Relaxed structures: GeSi11C2

In GeSi11C2, one C atom in 6 (site 1 of 2) was replaced by B or N. All runs used one cell of 42 atoms, in which the atoms and the lattice relaxed.

GeSi11C2 (Cm), relaxed in r2SCAN:
{"group": "Cm", "cell": {"a": 15.847, "b": 3.629, "c": 8.951, "beta": 111.9}, "sites": [["C", "2a", 0.1479, 0, 0.9368], ["C", "2a", 0.4959, 0.5, 0.2428], ["Ge", "2a", 0.3718, 0.5, 0.8331], ["Si", "2a", 0.0018, 0, 0.4655], ["Si", "2a", 0.0527, 0.5, 0.2099], ["Si", "2a", 0.0905, 0.5, 0.9677], ["Si", "2a", 0.1405, 0, 0.7131], ["Si", "2a", 0.1987, 0.5, 0.4014], ["Si", "2a", 0.2165, 0.5, 0.6692], ["Si", "2a", 0.2708, 0, 0.3466], ["Si", "2a", 0.274, 0, 0.0904], ["Si", "2a", 0.3693, 0.5, 0.0934], ["Si", "2a", 0.4242, 0, 0.5056], ["Si", "2a", 0.4454, 0, 0.7746]]}

GeSi11C2 (Cm), relaxed in PBEsol:
{"group": "Cm", "cell": {"a": 15.782, "b": 3.613, "c": 8.925, "beta": 111.75}, "sites": [["C", "2a", 0.1477, 0, 0.9381], ["C", "2a", 0.4964, 0.5, 0.2417], ["Ge", "2a", 0.3729, 0.5, 0.8339], ["Si", "2a", 0.0028, 0, 0.4642], ["Si", "2a", 0.0514, 0.5, 0.2082], ["Si", "2a", 0.092, 0.5, 0.9692], ["Si", "2a", 0.1394, 0, 0.7146], ["Si", "2a", 0.197, 0.5, 0.4022], ["Si", "2a", 0.2168, 0.5, 0.6713], ["Si", "2a", 0.2695, 0, 0.3459], ["Si", "2a", 0.2736, 0, 0.0898], ["Si", "2a", 0.3698, 0.5, 0.0947], ["Si", "2a", 0.4236, 0, 0.5028], ["Si", "2a", 0.4473, 0, 0.7733]]}

GeSi11C2 (Cm), relaxed in r2SCAN+SOC:
{"group": "Cm", "cell": {"a": 15.847, "b": 3.629, "c": 8.951, "beta": 111.9}, "sites": [["C", "2a", 0.1479, 0, 0.9368], ["C", "2a", 0.4959, 0.5, 0.2428], ["Ge", "2a", 0.3718, 0.5, 0.8331], ["Si", "2a", 0.0018, 0, 0.4655], ["Si", "2a", 0.0527, 0.5, 0.2099], ["Si", "2a", 0.0905, 0.5, 0.9677], ["Si", "2a", 0.1405, 0, 0.7131], ["Si", "2a", 0.1987, 0.5, 0.4014], ["Si", "2a", 0.2165, 0.5, 0.6692], ["Si", "2a", 0.2708, 0, 0.3466], ["Si", "2a", 0.274, 0, 0.0904], ["Si", "2a", 0.3693, 0.5, 0.0934], ["Si", "2a", 0.4242, 0, 0.5056], ["Si", "2a", 0.4454, 0, 0.7746]]}

GeSi11C2 (Cm), relaxed in HISS:
{"group": "Cm", "cell": {"a": 15.78, "b": 3.606, "c": 8.902, "beta": 111.94}, "sites": [["C", "2a", 0.1479, 0, 0.9369], ["C", "2a", 0.4959, 0.5, 0.2427], ["Ge", "2a", 0.3719, 0.5, 0.8329], ["Si", "2a", 0.0017, 0, 0.465], ["Si", "2a", 0.0527, 0.5, 0.2102], ["Si", "2a", 0.0905, 0.5, 0.9673], ["Si", "2a", 0.1406, 0, 0.7135], ["Si", "2a", 0.1988, 0.5, 0.4018], ["Si", "2a", 0.2166, 0.5, 0.6698], ["Si", "2a", 0.2707, 0, 0.3467], ["Si", "2a", 0.2738, 0, 0.0903], ["Si", "2a", 0.3694, 0.5, 0.0934], ["Si", "2a", 0.4242, 0, 0.5052], ["Si", "2a", 0.4453, 0, 0.7743]]}

GeSi11C2 (Cm), relaxed in HSE06:
{"group": "Cm", "cell": {"a": 15.829, "b": 3.619, "c": 8.935, "beta": 111.91}, "sites": [["C", "2a", 0.1479, 0, 0.9373], ["C", "2a", 0.496, 0.5, 0.2425], ["Ge", "2a", 0.3723, 0.5, 0.8332], ["Si", "2a", 0.0019, 0, 0.4649], ["Si", "2a", 0.0524, 0.5, 0.2097], ["Si", "2a", 0.0908, 0.5, 0.9677], ["Si", "2a", 0.1403, 0, 0.7137], ["Si", "2a", 0.1984, 0.5, 0.4021], ["Si", "2a", 0.2165, 0.5, 0.6702], ["Si", "2a", 0.2703, 0, 0.3465], ["Si", "2a", 0.2738, 0, 0.0904], ["Si", "2a", 0.3695, 0.5, 0.094], ["Si", "2a", 0.424, 0, 0.5042], ["Si", "2a", 0.4459, 0, 0.7737]]}

B substituting for C (site 1 of 2) in GeSi11C2 (Cm), 1 in 6, relaxed in r2SCAN:
42
Lattice="-3.3728 0 8.3357 8.0032 -5.4012 -0.0029 8.0032 5.4012 -0.0029" pbc="T T T"
Si 6.466 -3.535 0.254
Si 6.434 0 0.261
Si 6.466 3.535 0.254
C 5.419 -1.761 0.526
B 13.459 0 0.525
C 5.419 1.761 0.526
Ge 9.558 -1.788 1.386
Ge 1.479 0 1.401
Ge 9.558 1.788 1.386
Si 8.119 0 1.844
Si 8.119 -3.558 1.866
Si 8.119 3.558 1.866
Si 4.787 -1.797 2.388
Si 4.787 1.797 2.388
Si 12.827 0 2.472
Si 11.43 -1.79 2.796
Si 3.395 0 2.763
Si 11.43 1.79 2.796
Si 7.557 -3.601 4.106
Si 7.571 0 4.072
Si 7.557 3.601 4.106
Si 6.169 -1.792 4.436
Si 6.169 1.792 4.436
Si 14.162 0 4.484
Si 10.798 -1.808 5.008
Si 2.795 0 4.988
Si 10.798 1.808 5.008
Si 9.436 0 5.425
Si 1.439 -1.797 5.457
Si 1.439 1.797 5.457
C 5.512 -1.795 6.28
C -2.484 0 6.33
C 5.512 1.795 6.28
Si 4.492 -3.566 6.592
Si 4.485 0 6.568
Si 4.492 3.566 6.592
Si 7.013 -1.788 7.523
Si 8.524 0 7.548
Si 7.013 1.788 7.523
Si 0.552 -1.795 7.589
Si -0.993 0 7.577
Si 0.552 1.795 7.589

B substituting for C (site 1 of 2) in GeSi11C2 (Cm), 1 in 6, relaxed in PBEsol:
42
Lattice="-3.359 0 8.3158 7.982 -5.372 0.0018 7.982 5.372 0.0018" pbc="T T T"
Si 6.434 -3.509 0.246
Si 6.434 3.509 0.246
Si 6.403 0 0.251
C 5.409 -1.749 0.518
B 13.437 0 0.523
C 5.409 1.749 0.518
Ge 9.528 -1.777 1.382
Ge 1.454 0 1.396
Ge 9.528 1.777 1.382
Si 8.073 0 1.849
Si 8.07 -3.531 1.876
Si 8.07 3.531 1.876
Si 4.793 -1.786 2.374
Si 4.793 1.786 2.374
Si 12.822 0 2.464
Si 3.385 0 2.741
Si 11.408 -1.777 2.784
Si 11.408 1.777 2.784
Si 7.537 -3.581 4.122
Si 7.556 0 4.084
Si 7.537 3.581 4.122
Si 6.137 -1.779 4.437
Si 6.137 1.779 4.437
Si 14.11 0 4.497
Si 10.798 -1.798 5
Si 2.816 0 4.971
Si 10.798 1.798 5
Si 9.429 0 5.426
Si 1.451 -1.786 5.452
Si 1.451 1.786 5.452
C 5.491 -1.783 6.276
C -2.486 0 6.327
C 5.491 1.783 6.276
Si 4.499 -3.548 6.593
Si 4.491 0 6.566
Si 4.499 3.548 6.593
Si 6.997 -1.778 7.499
Si 8.511 0 7.545
Si 6.997 1.778 7.499
Si 0.555 -1.785 7.578
Si -0.992 0 7.557
Si 0.555 1.785 7.578

B substituting for C (site 1 of 2) in GeSi11C2 (Cm), 1 in 6, relaxed in r2SCAN+SOC:
42
Lattice="-3.3735 0 8.3341 8.0036 -5.401 -0.0034 8.0036 5.401 -0.0034" pbc="T T T"
Si 6.466 -3.535 0.254
Si 6.434 0 0.261
Si 6.466 3.535 0.254
C 5.42 -1.761 0.527
B 13.46 0 0.524
C 5.42 1.761 0.527
Ge 9.558 -1.788 1.385
Ge 1.481 0 1.401
Ge 9.558 1.788 1.385
Si 8.12 0 1.843
Si 8.12 -3.558 1.865
Si 8.12 3.558 1.865
Si 4.787 -1.797 2.387
Si 4.787 1.797 2.387
Si 12.828 0 2.471
Si 11.43 -1.789 2.794
Si 3.396 0 2.763
Si 11.43 1.789 2.794
Si 7.557 -3.602 4.104
Si 7.571 0 4.071
Si 7.557 3.602 4.104
Si 6.169 -1.792 4.434
Si 6.169 1.792 4.434
Si 14.163 0 4.482
Si 10.798 -1.807 5.006
Si 2.795 0 4.987
Si 10.798 1.807 5.006
Si 9.436 0 5.424
Si 1.438 -1.797 5.456
Si 1.438 1.797 5.456
C 5.511 -1.795 6.278
C -2.484 0 6.329
C 5.511 1.795 6.278
Si 4.492 -3.566 6.59
Si 4.485 0 6.566
Si 4.492 3.566 6.59
Si 7.012 -1.789 7.521
Si 8.523 0 7.546
Si 7.012 1.789 7.521
Si 0.552 -1.796 7.588
Si -0.993 0 7.576
Si 0.552 1.796 7.588

B substituting for C (site 1 of 2) in GeSi11C2 (Cm), 1 in 6, relaxed in HISS:
42
Lattice="-3.3598 0 8.293 7.9711 -5.3622 -0.0034 7.9711 5.3622 -0.0034" pbc="T T T"
Si 6.438 -3.502 0.251
Si 6.405 0 0.259
Si 6.438 3.502 0.251
C 5.398 -1.746 0.52
B 13.404 0 0.523
C 5.398 1.746 0.52
Ge 9.522 -1.774 1.378
Ge 1.475 0 1.394
Ge 9.522 1.774 1.378
Si 8.081 0 1.838
Si 8.081 -3.531 1.859
Si 8.081 3.531 1.859
Si 4.771 -1.784 2.37
Si 4.771 1.784 2.37
Si 12.776 0 2.461
Si 3.382 0 2.746
Si 11.384 -1.778 2.779
Si 11.384 1.778 2.779
Si 7.528 -3.576 4.088
Si 7.543 0 4.056
Si 7.528 3.576 4.088
Si 6.143 -1.778 4.418
Si 6.143 1.778 4.418
Si 14.102 0 4.466
Si 10.756 -1.795 4.98
Si 2.787 0 4.96
Si 10.756 1.795 4.98
Si 1.434 -1.783 5.429
Si 9.401 0 5.398
Si 1.434 1.783 5.429
C 5.488 -1.781 6.248
C 5.488 1.781 6.248
C -2.477 0 6.3
Si 4.47 0 6.533
Si 4.476 -3.541 6.555
Si 4.476 3.541 6.555
Si 6.978 -1.776 7.481
Si -0.995 0 7.537
Si 8.49 0 7.509
Si 6.978 1.776 7.481
Si 0.554 -1.782 7.551
Si 0.554 1.782 7.551

B substituting for C (site 1 of 2) in GeSi11C2 (Cm), 1 in 6, relaxed in HSE06:
42
Lattice="-3.37 0 8.3222 7.9973 -5.3815 -0.0026 7.9973 5.3815 -0.0026" pbc="T T T"
Si 6.454 -3.517 0.25
Si 6.454 3.517 0.25
Si 6.422 0 0.257
C 5.416 -1.753 0.521
B 13.451 0 0.523
C 5.416 1.753 0.521
Ge 9.551 -1.781 1.381
Ge 1.473 0 1.398
Ge 9.551 1.781 1.381
Si 8.099 0 1.847
Si 8.098 -3.542 1.87
Si 8.098 3.542 1.87
Si 4.791 -1.79 2.378
Si 4.791 1.79 2.378
Si 12.827 0 2.466
Si 11.426 -1.782 2.788
Si 3.395 0 2.753
Si 11.426 1.782 2.788
Si 7.552 -3.589 4.11
Si 7.569 0 4.076
Si 7.552 3.589 4.11
Si 6.16 -1.784 4.433
Si 6.16 1.784 4.433
Si 14.146 0 4.485
Si 10.799 -1.801 4.998
Si 2.803 0 4.977
Si 10.799 1.801 4.998
Si 9.437 0 5.421
Si 1.444 -1.79 5.451
Si 1.444 1.79 5.451
C 5.504 -1.788 6.271
C -2.487 0 6.323
C 5.504 1.788 6.271
Si 4.495 -3.553 6.584
Si 4.488 0 6.559
Si 4.495 3.553 6.584
Si 7.005 -1.782 7.503
Si 8.519 0 7.538
Si 7.005 1.782 7.503
Si 0.554 -1.789 7.578
Si -0.995 0 7.561
Si 0.554 1.789 7.578

N substituting for C (site 1 of 2) in GeSi11C2 (Cm), 1 in 6, relaxed in r2SCAN:
42
Lattice="-3.3545 -0.0924 8.2804 7.8652 -5.467 0.0206 7.9071 5.5265 -0.0845" pbc="T T T"
Si 6.227 -3.237 0.079
Si 6.341 0.109 0.275
Si 6.289 3.46 0.302
C 5.322 -1.551 0.484
C 5.302 1.776 0.501
N 13.075 -0.63 0.654
Ge 9.277 -1.844 1.309
Ge 1.344 -0.01 1.346
Ge 9.412 1.819 1.352
Si 7.808 -3.65 1.751
Si 8.011 3.614 1.819
Si 8.019 0.03 1.887
Si 4.7 -1.761 2.328
Si 12.554 -0.213 2.335
Si 4.659 1.768 2.373
Si 11.426 1.797 2.531
Si 3.258 -0.023 2.728
Si 11.115 -1.916 2.769
Si 7.309 -3.686 4.023
Si 7.429 3.633 4.047
Si 7.499 -0.006 4.143
Si 6.067 -1.788 4.379
Si 13.912 -0.024 4.368
Si 6.089 1.788 4.399
Si 10.719 1.802 4.748
Si 10.569 -1.914 4.992
Si 2.698 -0.031 4.958
Si 1.456 -1.923 5.381
Si 1.327 1.759 5.371
Si 9.423 0.018 5.465
C 5.392 -1.79 6.197
C 5.463 1.759 6.249
C 5.337 -5.508 6.287
Si 4.394 -3.558 6.484
Si 4.405 -0.005 6.524
Si 4.395 3.568 6.538
Si 6.883 -1.74 7.446
Si 0.497 -1.819 7.498
Si -1.052 -0.034 7.49
Si 6.992 1.733 7.501
Si 0.461 1.809 7.507
Si 9.118 0.474 7.743

N substituting for C (site 1 of 2) in GeSi11C2 (Cm), 1 in 6, relaxed in r2SCAN+SOC:
42
Lattice="-3.3539 -0.0922 8.2815 7.8652 -5.4681 0.0211 7.9055 5.5254 -0.0845" pbc="T T T"
Si 6.223 -3.24 0.078
Si 6.341 0.108 0.276
Si 6.289 3.459 0.303
C 5.321 -1.552 0.485
C 5.302 1.775 0.502
N 13.076 -0.631 0.656
Ge 9.276 -1.846 1.311
Ge 1.343 -0.01 1.347
Ge 9.413 1.818 1.352
Si 7.806 -3.652 1.751
Si 8.011 3.612 1.819
Si 8.02 0.029 1.887
Si 4.699 -1.761 2.328
Si 12.554 -0.215 2.336
Si 4.658 1.768 2.373
Si 11.425 1.795 2.533
Si 3.257 -0.024 2.728
Si 11.114 -1.918 2.77
Si 7.309 -3.687 4.023
Si 7.428 3.632 4.047
Si 7.498 -0.007 4.143
Si 6.067 -1.789 4.381
Si 13.912 -0.026 4.369
Si 6.088 1.787 4.399
Si 10.717 1.801 4.75
Si 10.568 -1.915 4.992
Si 2.698 -0.031 4.959
Si 1.456 -1.922 5.381
Si 1.327 1.759 5.371
Si 9.422 0.017 5.466
C 5.394 -1.79 6.2
C 5.462 1.759 6.249
C 5.338 -5.509 6.288
Si 4.394 -3.558 6.486
Si 4.405 -0.005 6.525
Si 4.394 3.567 6.538
Si 6.884 -1.742 7.45
Si 0.498 -1.819 7.499
Si -1.052 -0.035 7.492
Si 6.992 1.733 7.501
Si 0.462 1.808 7.508
Si 9.112 0.467 7.745

N substituting for C (site 1 of 2) in GeSi11C2 (Cm), 1 in 6, relaxed in HISS:
42
Lattice="-3.3441 -0.0904 8.2319 7.8338 -5.4284 0.0167 7.8817 5.4963 -0.0834" pbc="T T T"
Si 6.203 -3.203 0.075
Si 6.317 0.118 0.274
Si 6.269 3.447 0.3
C 5.303 -1.532 0.481
C 5.285 1.775 0.498
N 13.035 -0.61 0.646
Ge 9.231 -1.828 1.308
Ge 1.336 -0.009 1.338
Ge 9.381 1.812 1.345
Si 7.772 -3.625 1.741
Si 7.987 3.595 1.808
Si 7.989 0.039 1.879
Si 4.682 -1.744 2.31
Si 12.511 -0.201 2.313
Si 4.642 1.763 2.355
Si 11.385 1.796 2.512
Si 11.075 -1.892 2.741
Si 3.244 -0.018 2.706
Si 7.278 -3.659 4.001
Si 7.408 3.615 4.025
Si 7.469 0 4.125
Si 13.862 -0.017 4.342
Si 6.042 -1.772 4.353
Si 6.068 1.784 4.375
Si 10.678 1.795 4.718
Si 2.688 -0.028 4.926
Si 10.533 -1.895 4.954
Si 1.451 -1.909 5.349
Si 1.325 1.753 5.335
Si 9.39 0.022 5.432
C 5.31 -5.472 6.247
C 5.362 -1.779 6.154
C 5.445 1.755 6.213
Si 4.374 -3.539 6.441
Si 4.389 0.002 6.482
Si 4.384 3.552 6.495
Si 6.826 -1.749 7.401
Si -1.053 -0.034 7.445
Si 0.498 -1.808 7.458
Si 6.965 1.722 7.458
Si 0.468 1.799 7.461
Si 9.102 0.487 7.7

N substituting for C (site 1 of 2) in GeSi11C2 (Cm), 1 in 6, relaxed in HSE06:
42
Lattice="-3.3488 -0.0912 8.2626 7.8557 -5.4509 0.0215 7.8993 5.5128 -0.0814" pbc="T T T"
Si 6.212 -3.22 0.077
Si 6.331 0.115 0.275
Si 6.283 3.451 0.3
C 5.317 -1.539 0.482
C 5.296 1.775 0.499
N 13.066 -0.623 0.65
Ge 9.257 -1.838 1.305
Ge 1.336 -0.01 1.343
Ge 9.4 1.813 1.354
Si 7.784 -3.639 1.753
Si 7.995 3.604 1.826
Si 8 0.032 1.895
Si 4.702 -1.75 2.318
Si 12.549 -0.213 2.328
Si 4.659 1.766 2.365
Si 11.426 1.795 2.515
Si 3.254 -0.02 2.718
Si 11.103 -1.907 2.758
Si 7.298 -3.674 4.025
Si 7.426 3.624 4.055
Si 7.491 -0.004 4.151
Si 6.055 -1.779 4.376
Si 13.894 -0.023 4.369
Si 6.08 1.786 4.395
Si 10.721 1.792 4.732
Si 2.702 -0.032 4.948
Si 10.566 -1.91 4.982
Si 1.467 -1.925 5.373
Si 1.331 1.753 5.36
Si 9.421 0.019 5.458
C 5.38 -1.784 6.187
C 5.456 1.759 6.239
C 5.325 -5.495 6.279
Si 4.395 -3.553 6.473
Si 4.406 -0.001 6.514
Si 4.401 3.562 6.527
Si 6.87 -1.73 7.423
Si 0.502 -1.817 7.485
Si -1.051 -0.035 7.47
Si 6.981 1.725 7.483
Si 0.466 1.808 7.493
Si 9.113 0.481 7.732
